Relaxed structures: Cs2IBr

In strained Cs2IBr, one Br atom in 8 was replaced by S, Se or Te. All runs used one cell of 32 atoms, in which the atoms and the lattice normal to the strained plane relaxed.

Cs2IBr (I4/mmm), under -0.8% of biaxial strain in the (001) plane, relaxed in PBEsol (GPAW):
{"group": "I4/mmm", "cell": {"a": 6.165, "c": 8.83}, "sites": [["Br", "2a", 0, 0, 0], ["Cs", "4d", 0, 0.5, 0.25], ["I", "2b", 0, 0, 0.5]]}

S substituting for Br in Cs2IBr (I4/mmm), under -0.8% of biaxial strain in the (001) plane, 1 in 8, spin-polarized, relaxed in PBEsol (GPAW):
{"group": "I4/mmm", "cell": {"a": 12.331, "c": 17.688}, "sites": [["Br", "2b", 0, 0, 0.5], ["Br", "4c", 0, 0.5, 0], ["Br", "8f", 0.25, 0.25, 0.25], ["Cs", "16n", 0, 0.2469, 0.1261], ["Cs", "16n", 0, 0.2516, 0.3757], ["I", "4d", 0, 0.5, 0.25], ["I", "4e", 0, 0, 0.2535], ["I", "8h", 0.2477, 0.2477, 0], ["S", "2a", 0, 0, 0]]}

Se substituting for Br in Cs2IBr (I4/mmm), under -0.8% of biaxial strain in the (001) plane, 1 in 8, spin-polarized, relaxed in PBEsol (GPAW):
{"group": "I4/mmm", "cell": {"a": 12.331, "c": 17.734}, "sites": [["Br", "2b", 0, 0, 0.5], ["Br", "4c", 0, 0.5, 0], ["Br", "8f", 0.25, 0.25, 0.25], ["Cs", "16n", 0, 0.2484, 0.1271], ["Cs", "16n", 0, 0.2514, 0.376], ["I", "4d", 0, 0.5, 0.25], ["I", "4e", 0, 0, 0.2538], ["I", "8h", 0.2473, 0.2473, 0], ["Se", "2a", 0, 0, 0]]}

Te substituting for Br in Cs2IBr (I4/mmm), under -0.8% of biaxial strain in the (001) plane, 1 in 8, spin-polarized, relaxed in PBEsol (GPAW):
{"group": "I4/mmm", "cell": {"a": 12.331, "c": 17.841}, "sites": [["Br", "2b", 0, 0, 0.5], ["Br", "4c", 0, 0.5, 0], ["Br", "8f", 0.25, 0.25, 0.25], ["Cs", "16n", 0, 0.251, 0.3767], ["Cs", "16n", 0, 0.2515, 0.1293], ["I", "4d", 0, 0.5, 0.25], ["I", "4e", 0, 0, 0.2548], ["I", "8h", 0.2466, 0.2466, 0], ["Te", "2a", 0, 0, 0]]}
